Computed properties of VPd2Ge (I4/mmm)

This crystal was derived from VNi2Ge (I4/mmm) by replacing Ni by Pd.

The geometry is from PBEsol (VASP, 500 eV cutoff) under symmetry constraints. Single-point runs followed with r2SCAN (GPAW) and OFR2 (VASP). Values from the machine-learned potential PET-OMat-S follow a separate relaxation.

Computing times, on virtual CPUs of a shared Intel Xeon server
Method | k-points | One run
PBEsol (VASP) | 14×14×14 | not given
r2SCAN (GPAW) | 14×14×14 | 28 min on 8 CPUs
OFR2 (VASP) | 14×14×14 | not given
PET-OMat-S | n/a | under 1 s on 1 CPU
PBEsol+DMFT (w2dynamics) | 16×16×16 | not given
One run is the wall time to compute the 4-atom cell from scratch, at fixed geometry with those k-points, plus any analysis of its bands, orbitals and charges, which differs between methods. DMFT's k-points and times are for primitive cells, which can have fewer atoms, and one run covers its bands and all the iterations of its loop.

A machine-learned potential finds that this structure, once disturbed, distorts and gains at least 18 meV per atom. The Fermi velocity is from interpolated bands, which at times puts it 10 to 20% too low. OFR2 is an orbital-free form of r2SCAN, made for metals, which takes the density's Laplacian in place of the kinetic energy density. The density of states is a broadened average over interpolated bands, and can be 20% or more from the value at the Fermi level itself. Bulk VPd2Ge was computed with parallel spins. At its relaxed geometry under PBEsol, the lower of two antiparallel starts ends about 50 meV per magnetic atom lower, so the moment, gap and stability given are not the ground state's.

Tetragonal, I4/mmm (No. 139), with a = 3.827 Å, c = 7.728 Å
V 2a (0, 0, 0)
Pd 4d (0, 1/2, 1/4)
Ge 2b (0, 0, 1/2)

Property | PBEsol | PET-OMat-S | r2SCAN | OFR2
Formation energy (eV/atom) | −0.314 | −0.284 | n/a | n/a
Spin moment per atom (μB) | 0.30 | n/a | 0.31 | 0.30
Volume per atom (Å³) | 14.15 | 14.79 | n/a | n/a
Bulk modulus (GPa) | n/a | 153 | n/a | n/a
Density of states at E_F (states/eV per atom) | 0.79 | n/a | 0.46 | 0.45
Mean Fermi velocity (10⁵ m/s) | 2.5 | n/a | 3.4 | 3.3

It has no band gap in PBEsol, and the states at the Fermi level are mainly V d and Pd d. Dynamical mean-field theory (PBEsol+DMFT in w2dynamics; U = 5.1 eV and J = 0.7 eV on Pd d; U = 4.9 eV and J = 0.64 eV on V d) describes the paramagnet at 600 K. Such results depend on U and J. The paramagnet is a metal whose quasiparticles are damped, so its mass enhancement is rough. It has a mass enhancement of 3.2 and unscreened d moments of up to 1.6 μB.

At 0 K, PET-OMat-S finds it unstable, with imaginary vibration in a supercell of 32 atoms (down to 51i cm⁻¹).